Monoclinic AgCrMo3O8 from first principles

The starting structure is that of NaAlTi3O8 (Cm), with Al replaced by Cr, Na replaced by Ag, and Ti replaced by Mo.

VASP relaxed the atoms and the lattice in PBE+U, with PBE PAW potentials (O, Cr_pv, Mo_pv, Ag), a 520 eV cutoff, Gaussian smearing of 0.05 eV, U = 3.7 eV on Cr d, U = 4.38 eV on Mo d and 6×6×4 k-points along the computed cell's own vectors. r2SCAN was run once at that geometry, with no U, from the same starting spins. Its potential for Cr has the 3p shell in the core. The spins are collinear and spin–orbit coupling is left out, so no moment has an orbital part. An atom's moment is the part within a sphere round it, so the atoms' moments needn't add up to the cell's. In a test, such moments on V to Ni lay typically 0.2 to 0.4 μB from measured ordered moments. In a test, a search of spin orders like the one below ended with antiparallel spins for three in four known antiferromagnets, and with parallel ones for seven in eight ferromagnets.

Computing times, on virtual CPUs of a shared Intel Xeon server
Method | k-points | Work | Runs | Total CPU time
PBE+U (VASP) | 6×6×4 | 1 cell of 13 atoms, relaxed | 11 | 13 h
r2SCAN (VASP) | 6×6×4 | 1 cell of 13 atoms, fixed geometry | 1 | 71 min
A total includes any relaxation, mostly from another method's geometry, and further runs for band edges, spin states, other properties or references, whose cells and meshes can differ.

The PBE+U formation energy is against the pure elements, each relaxed by the same method but with no U on Cr or Mo. It includes the fitted corrections of Wang et al. (2021) that the Materials Project uses: −0.687 eV for each O, −1.999 eV for each Cr and −3.202 eV for each Mo. In a test on known compounds, such values lay typically 0.05 eV per atom from measured enthalpies, and over 0.18 in one case of ten. It doesn't show whether the crystal is stable against other compounds.

The crystal is monoclinic (Cm). Its 13-atom cell in extended XYZ format, in Å:
13
Lattice="6.4896 -2.0288 0.0705 6.4896 2.0288 0.0705 -2.0904 0 6.3128" pbc="T T T"
O 6.525 0 2.448
O 4.358 0 3.958
O 8.05 0 0.097
O 2.65 0 6.304
O 8.556 0 4.188
O 2.304 0 2.225
O 10.574 0 1.963
O 0.316 0 4.428
Cr 8.516 0 2.017
Mo 6.411 0 4.468
Mo 4.466 0 1.941
Mo 2.389 0 4.428
Ag 0.218 0 0.259

Spin moments in μB, in the same order of atoms:
PBE+U: −0.03 0.00 −0.04 −0.08 0.02 −0.02 −0.03 −0.02 3.03 1.98 2.01 1.98 0.00
r2SCAN: 0.00 0.04 −0.02 −0.11 0.06 0.02 0.04 0.03 3.02 1.82 1.79 1.84 0.01

Net spin moment of the 13-atom cell: PBE+U gives 9.00 μB, r2SCAN gives 9.00 μB
Formation energy: PBE+U gives −1.776 eV/atom
Volume: PBE+U gives 12.83 Å³ per atom

In PBE+U the state given has parallel spins, and a gap at the computed k-points. Its spins started with sizes of 4 μB on Cr and 1 μB on Mo. The crystal was first relaxed from a start with parallel spins, and two other patterns of signs were then tried at that geometry. The first state is the one given. The nearest other had antiparallel spins that cancel, and lay 40 meV per atom of Cr or Mo above it. An order that wasn't tried may lie lower. The relaxation kept the symmetry of the atoms and their starting spins. Any distortions of under 0.02 Å were then averaged out.